Magnetic moments of Ca3Co13B2 (P6/mmm)

The starting structure is that of Tb3Ni13B2 (P6/mmm), with Ni replaced by Co, and Tb replaced by Ca.

VASP relaxed the atoms and the lattice in PBE, with PBE PAW potentials (B, Ca_pv, Co), a 520 eV cutoff, Gaussian smearing of 0.1 eV and 6×6×3 k-points along the computed cell's own vectors. The spins are collinear and spin–orbit coupling is left out, so no moment has an orbital part. An atom's moment is the part within a sphere round it, so the atoms' moments needn't add up to the cell's. In a test, such moments on V to Ni lay typically 0.2 to 0.4 μB from measured ordered moments.

Computing times, on virtual CPUs of a shared server
Method | k-points | Work | Runs | Total CPU time
PBE (VASP) | 6×6×3 | 1 cell of 18 atoms, relaxed | 4 | 6.2 h
A total includes any relaxation, mostly from another method's geometry, and further runs for band edges, spin states, other properties or references, whose cells and meshes can differ.

The PBE formation energy is against the pure elements, each relaxed by the same method, and has no fitted corrections. In a test on known compounds, such values lay typically 0.05 eV per atom from measured enthalpies, and over 0.18 in one case of ten. It doesn't show whether the crystal is stable against other compounds.

Net spin moment of the 18-atom cell: PBE gives 16.77 μB
Formation energy: PBE gives −0.034 eV/atom
Volume: PBE gives 13.04 Å³ per atom

In PBE the state given has parallel spins, and no gap or one of under 0.1 eV. Its spins started with sizes of 2.5 μB on Co. The crystal was first relaxed from a start with parallel spins, and two other patterns of signs were then tried at that geometry. Both ended with much the same moments as the first. An order that wasn't tried may lie lower. The relaxation kept the symmetry of the atoms and their starting spins. Any distortions of under 0.02 Å were then averaged out.

The crystal is hexagonal (P6/mmm). Its 18-atom cell in JSON:
{"lattice_angstrom": [[5.069, 0.0, 0.0], [-2.5345, 4.3899, 0.0], [0.0, 0.0, 10.551]], "species": ["B", "B", "Ca", "Ca", "Ca", "Co", "Co", "Co", "Co", "Co", "Co", "Co", "Co", "Co", "Co", "Co", "Co", "Co"], "fractional": [[0.6667, 0.3333, 0.0], [0.3333, 0.6667, 0.0], [0.0, 0.0, 0.0], [0.0, 0.0, 0.3222], [0.0, 0.0, 0.6778], [0.0, 0.5, 0.5], [0.5, 0.0, 0.5], [0.5, 0.5, 0.5], [0.6667, 0.3333, 0.318], [0.3333, 0.6667, 0.318], [0.3333, 0.6667, 0.682], [0.6667, 0.3333, 0.682], [0.0, 0.5, 0.1336], [0.5, 0.0, 0.1336], [0.5, 0.5, 0.1336], [0.0, 0.5, 0.8664], [0.5, 0.0, 0.8664], [0.5, 0.5, 0.8664]]}

Spin moments in μB, in the same order of atoms:
PBE: −0.07 −0.07 −0.14 −0.16 −0.16 1.65 1.65 1.65 1.74 1.74 1.74 1.74 0.99 0.99 0.99 0.99 0.99 0.99